Relaxed structures: RuRhCoAl3

In RuRhCoAl3, one Al atom in 12 (next to 4 Rh and 4 Ru) was replaced by Zn, Ga or Ge. All runs used one cell of 24 atoms, in which the atoms and the lattice relaxed.

RuRhCoAl3 (P4mm), relaxed in r2SCAN:
{"group": "P4mm", "cell": {"a": 2.939, "c": 8.769}, "sites": [["Al", "1a", 0, 0, 0.3434], ["Al", "1a", 0, 0, 0.6616], ["Al", "1a", 0, 0, 0.9949], ["Co", "1b", 0.5, 0.5, 0.4993], ["Rh", "1b", 0.5, 0.5, 0.1731], ["Ru", "1b", 0.5, 0.5, 0.8278]]}

RuRhCoAl3 (P4mm), relaxed in PBEsol:
{"group": "P4mm", "cell": {"a": 2.932, "c": 8.764}, "sites": [["Al", "1a", 0, 0, 0.3437], ["Al", "1a", 0, 0, 0.6605], ["Al", "1a", 0, 0, 0.9957], ["Co", "1b", 0.5, 0.5, 0.4992], ["Rh", "1b", 0.5, 0.5, 0.173], ["Ru", "1b", 0.5, 0.5, 0.8279]]}

RuRhCoAl3 (P4mm), relaxed in HSE06:
{"group": "P4mm", "cell": {"a": 2.933, "c": 8.723}, "sites": [["Al", "1a", 0, 0, 0.3427], ["Al", "1a", 0, 0, 0.6642], ["Al", "1a", 0, 0, 0.9929], ["Co", "1b", 0.5, 0.5, 0.4992], ["Rh", "1b", 0.5, 0.5, 0.1731], ["Ru", "1b", 0.5, 0.5, 0.8279]]}

Zn substituting for Al (next to 4 Rh and 4 Ru) in RuRhCoAl3 (P4mm), 1 in 12, relaxed in r2SCAN:
{"group": "I4mm", "cell": {"a": 5.869, "c": 17.597}, "sites": [["Al", "2a", 0, 0, 0.1702], ["Al", "2a", 0, 0, 0.3288], ["Al", "2a", 0, 0, 0.503], ["Al", "2a", 0, 0, 0.669], ["Al", "2a", 0, 0, 0.8288], ["Al", "4b", 0, 0.5, 0.002], ["Al", "4b", 0, 0.5, 0.1698], ["Al", "4b", 0, 0.5, 0.3285], ["Co", "8c", 0.2496, 0.2496, 0.7504], ["Rh", "8c", 0.2487, 0.2487, 0.4129], ["Ru", "8c", 0.2492, 0.2492, 0.0866], ["Zn", "2a", 0, 0, 0.0001]]}

Zn substituting for Al (next to 4 Rh and 4 Ru) in RuRhCoAl3 (P4mm), 1 in 12, relaxed in PBEsol:
{"group": "I4mm", "cell": {"a": 5.858, "c": 17.568}, "sites": [["Al", "2a", 0, 0, 0.1705], ["Al", "2a", 0, 0, 0.3286], ["Al", "2a", 0, 0, 0.5027], ["Al", "2a", 0, 0, 0.6694], ["Al", "2a", 0, 0, 0.8288], ["Al", "4b", 0, 0.5, 0.0018], ["Al", "4b", 0, 0.5, 0.1701], ["Al", "4b", 0, 0.5, 0.3283], ["Co", "8c", 0.2496, 0.2496, 0.7504], ["Rh", "8c", 0.2488, 0.2488, 0.413], ["Ru", "8c", 0.2491, 0.2491, 0.0865], ["Zn", "2a", 0, 0, 0]]}

Zn substituting for Al (next to 4 Rh and 4 Ru) in RuRhCoAl3 (P4mm), 1 in 12, relaxed in HSE06:
{"group": "I4mm", "cell": {"a": 5.864, "c": 17.484}, "sites": [["Al", "2a", 0, 0, 0.1685], ["Al", "2a", 0, 0, 0.3289], ["Al", "2a", 0, 0, 0.504], ["Al", "2a", 0, 0, 0.6676], ["Al", "2a", 0, 0, 0.8292], ["Al", "4b", 0, 0.5, 0.0033], ["Al", "4b", 0, 0.5, 0.1685], ["Al", "4b", 0, 0.5, 0.3287], ["Co", "8c", 0.2496, 0.2496, 0.7504], ["Rh", "8c", 0.2483, 0.2483, 0.4127], ["Ru", "8c", 0.2498, 0.2498, 0.0869], ["Zn", "2a", 0, 0, 0.0007]]}

Ga substituting for Al (next to 4 Rh and 4 Ru) in RuRhCoAl3 (P4mm), 1 in 12, relaxed in r2SCAN:
{"group": "I4mm", "cell": {"a": 5.881, "c": 17.551}, "sites": [["Al", "2a", 0, 0, 0.1703], ["Al", "2a", 0, 0, 0.3287], ["Al", "2a", 0, 0, 0.5029], ["Al", "2a", 0, 0, 0.6689], ["Al", "2a", 0, 0, 0.8278], ["Al", "4b", 0, 0.5, 0.0026], ["Al", "4b", 0, 0.5, 0.1692], ["Al", "4b", 0, 0.5, 0.3282], ["Co", "8c", 0.2499, 0.2499, 0.7504], ["Ga", "2a", 0, 0, 0.0022], ["Rh", "8c", 0.2498, 0.2498, 0.4133], ["Ru", "8c", 0.2494, 0.2494, 0.0862]]}

Ga substituting for Al (next to 4 Rh and 4 Ru) in RuRhCoAl3 (P4mm), 1 in 12, relaxed in PBEsol:
{"group": "I4mm", "cell": {"a": 5.867, "c": 17.537}, "sites": [["Al", "2a", 0, 0, 0.1707], ["Al", "2a", 0, 0, 0.3285], ["Al", "2a", 0, 0, 0.5025], ["Al", "2a", 0, 0, 0.6694], ["Al", "2a", 0, 0, 0.8276], ["Al", "4b", 0, 0.5, 0.0022], ["Al", "4b", 0, 0.5, 0.1697], ["Al", "4b", 0, 0.5, 0.3281], ["Co", "8c", 0.2499, 0.2499, 0.7504], ["Ga", "2a", 0, 0, 0.0019], ["Rh", "8c", 0.2499, 0.2499, 0.4134], ["Ru", "8c", 0.2494, 0.2494, 0.0861]]}

Ga substituting for Al (next to 4 Rh and 4 Ru) in RuRhCoAl3 (P4mm), 1 in 12, relaxed in HSE06:
{"group": "I4mm", "cell": {"a": 5.87, "c": 17.457}, "sites": [["Al", "2a", 0, 0, 0.169], ["Al", "2a", 0, 0, 0.3289], ["Al", "2a", 0, 0, 0.5041], ["Al", "2a", 0, 0, 0.6674], ["Al", "2a", 0, 0, 0.8281], ["Al", "4b", 0, 0.5, 0.0036], ["Al", "4b", 0, 0.5, 0.1679], ["Al", "4b", 0, 0.5, 0.3285], ["Co", "8c", 0.2499, 0.2499, 0.7504], ["Ga", "2a", 0, 0, 0.0028], ["Rh", "8c", 0.2496, 0.2496, 0.4132], ["Ru", "8c", 0.2495, 0.2495, 0.0862]]}

Ge substituting for Al (next to 4 Rh and 4 Ru) in RuRhCoAl3 (P4mm), 1 in 12, relaxed in r2SCAN:
{"group": "I4mm", "cell": {"a": 5.89, "c": 17.494}, "sites": [["Al", "2a", 0, 0, 0.171], ["Al", "2a", 0, 0, 0.329], ["Al", "2a", 0, 0, 0.503], ["Al", "2a", 0, 0, 0.6686], ["Al", "2a", 0, 0, 0.8266], ["Al", "4b", 0, 0.5, 0.0027], ["Al", "4b", 0, 0.5, 0.1687], ["Al", "4b", 0, 0.5, 0.328], ["Co", "8c", 0.25, 0.25, 0.2504], ["Ge", "2a", 0, 0, 0.005], ["Rh", "8c", 0.2486, 0.2486, 0.9138], ["Ru", "8c", 0.2486, 0.2486, 0.0853]]}

Ge substituting for Al (next to 4 Rh and 4 Ru) in RuRhCoAl3 (P4mm), 1 in 12, relaxed in PBEsol:
{"group": "I4mm", "cell": {"a": 5.876, "c": 17.484}, "sites": [["Al", "2a", 0, 0, 0.1715], ["Al", "2a", 0, 0, 0.3288], ["Al", "2a", 0, 0, 0.5026], ["Al", "2a", 0, 0, 0.6691], ["Al", "2a", 0, 0, 0.8264], ["Al", "4b", 0, 0.5, 0.0024], ["Al", "4b", 0, 0.5, 0.1692], ["Al", "4b", 0, 0.5, 0.3278], ["Co", "8c", 0.25, 0.25, 0.2504], ["Ge", "2a", 0, 0, 0.0045], ["Rh", "8c", 0.2485, 0.2485, 0.9138], ["Ru", "8c", 0.2486, 0.2486, 0.0853]]}

Ge substituting for Al (next to 4 Rh and 4 Ru) in RuRhCoAl3 (P4mm), 1 in 12, relaxed in HSE06:
{"group": "I4mm", "cell": {"a": 5.873, "c": 17.416}, "sites": [["Al", "2a", 0, 0, 0.1701], ["Al", "2a", 0, 0, 0.3294], ["Al", "2a", 0, 0, 0.5037], ["Al", "2a", 0, 0, 0.6676], ["Al", "2a", 0, 0, 0.8269], ["Al", "4b", 0, 0.5, 0.0034], ["Al", "4b", 0, 0.5, 0.1677], ["Al", "4b", 0, 0.5, 0.3282], ["Co", "8c", 0.2499, 0.2499, 0.2506], ["Ge", "2a", 0, 0, 0.0056], ["Rh", "8c", 0.2486, 0.2486, 0.9136], ["Ru", "8c", 0.2486, 0.2486, 0.0853]]}
